Computed properties of Sr2AuNi2 (Immm)

This crystal was modelled from Sr2IrNi2 (Immm) by replacing Ir by Au.

Structure relaxed by r2SCAN in our DFT code. Relaxed separately: PBEsol (our DFT code).

Computing times, on virtual CPUs of a shared Intel Xeon server
Method | k-points | One run
r2SCAN (our DFT code) | 12×12×12 | 3.7 min on 1 CPU
PBEsol (our DFT code) | 12×12×12 | 1.9 min on 1 CPU
LAK (VASP) | 12×12×12 | not given
HSE06 (our DFT code) | 10×10×10 | 79 s on 12 CPUs
PBEsol+DMFT (w2dynamics) | 8×8×8 | not given
One run is the wall time to compute the 5-atom cell from scratch, at fixed geometry with those k-points, plus any analysis of its bands, orbitals and charges, which differs between methods. DMFT's k-points and times are for primitive cells, which can have fewer atoms, and one run covers its bands and all the iterations of its loop.

The properties listed below are for a state with no moment on Ni. The plasma energy is the unscreened one, from the bands' slopes on the Fermi surface, which was sampled on a fine grid of its own, and not on the k-mesh. It is not the plasmon's energy, which is shifted by transitions between bands. Among metals that have been measured, Drude fits to optical data mostly come within 10% of such values for simple and noble metals. They are up to about 40% lower for transition metals and their compounds, and lower still for strongly correlated ones. The mean over directions is a root mean square. Spin-orbit coupling can matter with Au: in tests on metals with 5d elements, it lowered the plasma energy by 5% typically and 17% at most. The resistivity is only the part that phonons cause in a perfect, ordered crystal, by the Boltzmann equation with harmonic phonons and no thermal expansion. In tests, half of 74 compounds measured 1.1 to 2 times r2SCAN's value, or 1.2 to 2.1 times PBEsol's, in part from their defects. A quarter measured more, carbides often several times as much, and a few about a third less than was computed. Spin-orbit coupling is left out, and can matter with Au: in tests with Ta, W, Re, Ir and Pt, leaving it out put the resistivity 4 to 36% low. The mean over directions is the inverse of the mean conductivity, and is near a polycrystal's value.

The crystal is orthorhombic (Immm). Its primitive cell in extended XYZ format, in Å:
5
Lattice="-2.2464 2.6414 4.5717 2.2464 -2.6414 4.5717 2.2464 2.6414 -4.5717" pbc="T T T"
Ni 0 1.388 0
Ni 0 3.895 0
Sr 0 0 2.767
Sr 0 0 6.376
Au 2.246 0 0

At 0 K, r2SCAN finds no imaginary vibration in a supercell of 320 atoms.

Property | r2SCAN | PBEsol
Formation energy (eV/atom) | −0.220 | −0.231
Volume per atom (Å³) | 21.70 | 21.02
Resistivity from phonons at 300 K (mean over directions), in μΩ cm | 22.6 | 19.6
Drude plasma energy (mean over directions), in eV | 3.41 | 3.43

It has no band gap in r2SCAN. It has none in HSE06 either. Dynamical mean-field theory (PBEsol+DMFT in w2dynamics; U = 8.5 eV and J = 0.93 eV on Ni d) describes the paramagnet at 600 K. Such results depend on U and J. The paramagnet is a Fermi liquid. It has a mass enhancement of 1.4 and no large unscreened d moment.